Relaxed structures: Pb4SnSe5

Films of Pb4SnSe5 were cut with (100) or (110) faces. Each has the bulk's composition, and bare surfaces. Indices refer to the conventional cell of the ordered crystal (C2/m). On the cubic axes of the simpler crystal in which Sn and Pb aren't told apart, (100) is of the type {211} and (110) is of the type {321}. The in-plane lattice was held at the bulk's, and all atoms relaxed.

The (100) surface of Pb4SnSe5 (C2/m), 12.4 Å film, relaxed in HSE06:
20
Lattice="10.6395 0 0 0 4.3422 0 0 0 24.1181" pbc="T T F"
Se 5.16 2.171 6.456
Pb 10.629 2.171 6.672
Pb 6.722 0 7.443
Se 1.576 0 7.512
Sn 3.693 2.171 8.719
Se 8.921 2.171 8.957
Se 5.233 0 9.94
Pb 10.596 0 10.159
Se 1.863 2.171 11.533
Pb 7.2 2.171 11.469
Pb 3.441 0 12.649
Se 8.777 0 12.585
Pb 0.045 2.171 13.959
Se 5.407 2.171 14.178
Se 1.72 0 15.161
Sn 6.948 0 15.399
Se 9.065 2.171 16.606
Pb 3.919 2.171 16.675
Pb 0.012 0 17.446
Se 5.481 0 17.663

The (100) surface of Pb4SnSe5 (C2/m), 12.4 Å film, relaxed in PBEsol:
20
Lattice="10.515 0 0 0 4.2909 0 0 0 24.1181" pbc="T T F"
Se 5.085 2.145 6.557
Pb 0.076 2.145 6.788
Pb 6.676 0 7.534
Se 1.685 0 7.677
Sn 3.629 2.145 8.834
Se 8.794 2.145 8.969
Se 5.216 0 10.07
Pb 10.47 0 10.228
Se 1.835 2.145 11.458
Pb 7.087 2.145 11.471
Pb 3.43 0 12.647
Se 8.681 0 12.66
Pb 0.046 2.145 13.89
Se 5.301 2.145 14.048
Se 1.722 0 15.149
Sn 6.887 0 15.284
Se 8.831 2.145 16.441
Pb 3.841 2.145 16.584
Pb 10.44 0 17.33
Se 5.431 0 17.561

The (100) surface of Pb4SnSe5 (C2/m), 12.4 Å film, relaxed in r2SCAN:
20
Lattice="10.6506 0 0 0 4.3459 0 0 0 24.1181" pbc="T T F"
Se 5.169 2.173 6.441
Pb 10.606 2.173 6.67
Pb 6.749 0 7.421
Se 1.56 0 7.502
Sn 3.698 2.173 8.702
Se 8.917 2.173 8.974
Se 5.244 0 9.918
Pb 10.611 0 10.163
Se 1.872 2.173 11.528
Pb 7.192 2.173 11.478
Pb 3.46 0 12.64
Se 8.78 0 12.59
Pb 0.041 2.173 13.955
Se 5.408 2.173 14.2
Se 1.735 0 15.144
Sn 6.954 0 15.416
Se 9.092 2.173 16.616
Pb 3.903 2.173 16.697
Pb 0.046 0 17.448
Se 5.483 0 17.677

The (110) surface of Pb4SnSe5 (C2/m), 8.1 Å film, relaxed in HSE06:
20
Lattice="7.5227 0.0001 0 -2.5065 9.3826 0 0 0 20.328" pbc="T T F"
Se 1.335 1.312 6.571
Pb 3.752 5.915 6.669
Se 5 3.555 7.186
Pb 0.009 8.327 7.559
Sn 6.648 0.84 7.985
Se 1.364 5.392 8.114
Pb 2.605 2.781 8.706
Se 5.061 7.51 8.735
Pb -1.117 4.634 9.566
Se 1.316 9.374 9.955
Se -0.058 2.018 10.373
Pb 2.375 6.759 10.762
Se 3.72 3.882 11.593
Pb -1.347 8.611 11.622
Se -0.106 6 12.214
Sn 4.638 1.17 12.343
Pb 1.249 3.066 12.769
Se 3.781 7.837 13.142
Pb 5.028 5.477 13.659
Se 2.429 0.697 13.757

The (110) surface of Pb4SnSe5 (C2/m), 8.1 Å film, relaxed in PBEsol:
20
Lattice="7.435 0 0 -2.4774 9.2729 0 0 0 20.328" pbc="T T F"
Se 1.229 1.292 6.593
Pb 3.746 5.8 6.759
Se 4.979 3.393 7.274
Pb -0.075 8.188 7.564
Sn 6.447 0.904 8.05
Se 1.314 5.336 8.099
Pb 2.518 2.698 8.738
Se 4.953 7.36 8.854
Pb -1.133 4.608 9.661
Se 3.775 0.014 9.873
Se -0.055 1.972 10.455
Pb 2.376 6.651 10.667
Se 3.724 3.899 11.474
Pb -1.276 8.561 11.59
Se -0.071 5.922 12.229
Sn 4.708 1.082 12.278
Pb 1.317 3.07 12.764
Se 3.699 7.866 13.054
Pb 4.932 5.459 13.569
Se 2.491 0.694 13.735

The (110) surface of Pb4SnSe5 (C2/m), 8.1 Å film, relaxed in r2SCAN:
20
Lattice="7.53 0.0006 0 -2.5083 9.3918 0 0 0 20.328" pbc="T T F"
Se 1.343 1.31 6.559
Pb 3.749 5.959 6.668
Se 5.002 3.593 7.163
Pb 0.042 8.341 7.57
Sn 6.66 0.817 7.963
Se 1.358 5.398 8.114
Pb 2.616 2.788 8.691
Se 5.082 7.532 8.743
Pb -1.121 4.633 9.555
Se 3.832 0.001 9.981
Se -0.064 2.01 10.347
Pb 2.381 6.771 10.773
Se 3.708 3.873 11.585
Pb -1.357 8.615 11.637
Se -0.099 6.006 12.214
Sn 4.638 1.195 12.365
Pb 1.218 3.063 12.758
Se 3.788 7.812 13.165
Pb 5.041 5.445 13.66
Se 2.425 0.702 13.769
